Monoclinic SrMgAsO4F from first principles

This crystal was derived from CaMgAsO4F (C2/c) by replacing Ca by Sr.

Structure relaxed by r2SCAN in our DFT code. Also run on that structure: the hybrid HSE06 (our DFT code). Relaxed separately: PBEsol (our DFT code) and the machine-learned potential SevenNet-l3i5.

Computing times, on virtual CPUs of a shared Intel Xeon server
Method | k-points | One run
r2SCAN (our DFT code) | 5×5×4 | 5 min on 1 CPU
PBEsol (our DFT code) | 5×5×4 | 2 min on 1 CPU
r2SCAN+D3(BJ)-ATM (our DFT code) | 5×5×4 | 2.2 min on 1 CPU
MGGAC (VASP) | 5×5×4 | not given
B1WC (VASP) | 3×3×2 | not given
HSE06 (our DFT code) | 3×3×2 | 2.6 min on 1 CPU
SevenNet-l3i5 | n/a | 2.7 s on 1 CPU
One run is the wall time to compute the 16-atom cell from scratch, at fixed geometry with those k-points, plus any analysis of its bands, orbitals and charges, which differs between methods.

data_SrMgAsO4F
_symmetry_space_group_name_H-M 'C2/c'
_symmetry_Int_Tables_number 15
_cell_length_a 6.849
_cell_length_b 9.181
_cell_length_c 7.153
_cell_angle_alpha 90
_cell_angle_beta 112.68
_cell_angle_gamma 90
loop_
_atom_site_label
_atom_site_fract_x
_atom_site_fract_y
_atom_site_fract_z
O1 0.1057 0.2106 0.1167
O2 0.3198 0.0738 0.5819
F1 0 0.072 0.75
Mg1 0 0 0
Sr1 0 0.6655 0.25
As1 0 0.3146 0.25

Sr has 1 F at 2.41 and 6 O at 2.53 to 2.69 Å; Mg has 2 F at 1.91 and 4 O at 2.12 to 2.15 Å; As has 4 O at 1.70 Å.

At 0 K, r2SCAN finds no imaginary vibration at the zone centre.

Property | Method and value
Band gap (eV) | r2SCAN gives 4.99, HSE06 gives 6.20, PBEsol gives 4.12
Formation energy (eV/atom) | r2SCAN gives −2.735, PBEsol gives −2.552, SevenNet-l3i5 gives −2.497
Volume per atom (Å³) | r2SCAN gives 12.97, PBEsol gives 12.94, SevenNet-l3i5 gives 13.59
Mean static permittivity | r2SCAN gives 9.3, PBEsol gives 10.1
Bulk modulus (GPa) | PBEsol gives 86, SevenNet-l3i5 gives 76
Harmonic-mean electron mass (m_e) | r2SCAN gives 0.472, PBEsol gives 0.458

In r2SCAN the gap is direct; the valence edge is mainly O p.